Relaxed structures: CsH2N

In CsH2N, every Cs atom was replaced by Li, Na or K. Each began in the structure of CsH2N, and the atoms and the lattice relaxed within its symmetry.

CsH2N (Cm), relaxed in HSE06 (VASP):
{"group": "Cm", "cell": {"a": 7.628, "b": 4.993, "c": 4.377, "beta": 109.4}, "sites": [["Cs", "2a", 0.0014, 0, 0.9975], ["H", "2a", 0.0505, 0.5, 0.4813], ["H", "2a", 0.3625, 0, 0.5655], ["N", "2a", 0.4092, 0, 0.3718]]}

CsH2N (Cm), relaxed in PBEsol (Quantum ESPRESSO):
{"group": "Cm", "cell": {"a": 7.272, "b": 4.942, "c": 4.19, "beta": 106.1}, "sites": [["Cs", "2a", 0.4952, 0.5, 0.0113], ["H", "2a", 0.1438, 0.5, 0.4204], ["H", "2a", 0.4449, 0, 0.5234], ["N", "2a", 0.0926, 0.5, 0.6288]]}

LiH2N (Cm), relaxed in HSE06 (VASP) (doubtful: two programs disagree under PBEsol):
{"group": "Cm", "cell": {"a": 5.332, "b": 3.717, "c": 3.422, "beta": 104.98}, "sites": [["H", "2a", 0.1377, 0.5, 0.4021], ["H", "2a", 0.4172, 0, 0.6374], ["Li", "2a", 0.0069, 0, 0.8545], ["N", "2a", 0.1147, 0.5, 0.6899]]}

LiH2N (Cm), relaxed in PBEsol (Quantum ESPRESSO) (doubtful: two programs disagree under PBEsol):
{"group": "Cm", "cell": {"a": 5.311, "b": 3.666, "c": 3.188, "beta": 105.98}, "sites": [["H", "2a", 0.143, 0.5, 0.3774], ["H", "2a", 0.4097, 0, 0.618], ["Li", "2a", 0.0106, 0, 0.9011], ["N", "2a", 0.1132, 0.5, 0.6874]]}

LiH2N (Cm), relaxed in r2SCAN (VASP) (doubtful: two programs disagree under PBEsol):
{"group": "Cm", "cell": {"a": 5.339, "b": 3.659, "c": 3.265, "beta": 107.75}, "sites": [["H", "2a", 0.1389, 0.5, 0.3893], ["H", "2a", 0.4126, 0, 0.6152], ["Li", "2a", 0.0119, 0, 0.8916], ["N", "2a", 0.1131, 0.5, 0.6878]]}

NaH2N (Cm), unstable to distortion according to a learned potential, relaxed in HSE06 (VASP):
{"group": "Cm", "cell": {"a": 6.132, "b": 4.058, "c": 3.34, "beta": 108.2}, "sites": [["H", "2a", 0.073, 0.5, 0.4402], ["H", "2a", 0.3619, 0, 0.6281], ["N", "2a", 0.3977, 0, 0.3493], ["Na", "2a", 0.4908, 0.5, 0.9985]]}

NaH2N (Cm), unstable to distortion according to a learned potential, relaxed in PBEsol (Quantum ESPRESSO):
{"group": "Cm", "cell": {"a": 6.024, "b": 4.085, "c": 3.261, "beta": 107.0}, "sites": [["H", "2a", 0.0766, 0.5, 0.4311], ["H", "2a", 0.3628, 0, 0.6457], ["N", "2a", 0.3962, 0, 0.3501], ["Na", "2a", 0.4879, 0.5, 0.9892]]}

NaH2N (Cm), unstable to distortion according to a learned potential, relaxed in r2SCAN (VASP):
{"group": "Cm", "cell": {"a": 6.102, "b": 3.998, "c": 3.287, "beta": 109.08}, "sites": [["H", "2a", 0.0753, 0.5, 0.4505], ["H", "2a", 0.3604, 0, 0.6326], ["N", "2a", 0.3976, 0, 0.3506], ["Na", "2a", 0.4902, 0.5, 0.9824]]}

KH2N (Cm), relaxed in HSE06 (VASP):
{"group": "Cm", "cell": {"a": 6.93, "b": 4.56, "c": 3.804, "beta": 109.09}, "sites": [["H", "2a", 0.0603, 0.5, 0.4683], ["H", "2a", 0.3635, 0, 0.5995], ["K", "2a", 0.4956, 0.5, 0.9839], ["N", "2a", 0.4042, 0, 0.3644]]}

KH2N (Cm), relaxed in PBEsol (Quantum ESPRESSO):
{"group": "Cm", "cell": {"a": 6.665, "b": 4.563, "c": 3.637, "beta": 106.82}, "sites": [["H", "2a", 0.0643, 0.5, 0.453], ["H", "2a", 0.3647, 0, 0.6241], ["K", "2a", 0.4934, 0.5, 0.9743], ["N", "2a", 0.4012, 0, 0.3647]]}

KH2N (Cm), relaxed in r2SCAN (VASP):
{"group": "Cm", "cell": {"a": 6.803, "b": 4.53, "c": 3.731, "beta": 108.47}, "sites": [["H", "2a", 0.0633, 0.5, 0.4741], ["H", "2a", 0.3605, 0, 0.6047], ["K", "2a", 0.4954, 0.5, 0.9716], ["N", "2a", 0.4043, 0, 0.3658]]}
